Relaxed structures: Cd3MnTe4

In Cd3MnTe4, every Te atom was replaced by S or Se. Each began in the structure of Cd3MnTe4, and the atoms and the lattice relaxed within its symmetry.

Cd3MnS4 (Pmm2), spin-polarized, relaxed in PBEsol:
{"group": "Pmm2", "cell": {"a": 4.043, "b": 8.12, "c": 5.712}, "sites": [["Cd", "1c", 0.5, 0, 0.5044], ["Cd", "2g", 0, 0.258, 0.0008], ["Mn", "1d", 0.5, 0.5, 0.4943], ["S", "1a", 0, 0, 0.2432], ["S", "1b", 0, 0.5, 0.2797], ["S", "2h", 0.5, 0.2636, 0.7384]]}

Cd3MnSe4 (Pmm2), spin-polarized, relaxed in PBEsol:
{"group": "Pmm2", "cell": {"a": 4.235, "b": 8.496, "c": 5.978}, "sites": [["Cd", "1c", 0.5, 0, 0.5037], ["Cd", "2g", 0, 0.257, 0.0005], ["Mn", "1d", 0.5, 0.5, 0.4954], ["Se", "1a", 0, 0, 0.2443], ["Se", "1b", 0, 0.5, 0.276], ["Se", "2h", 0.5, 0.262, 0.7397]]}
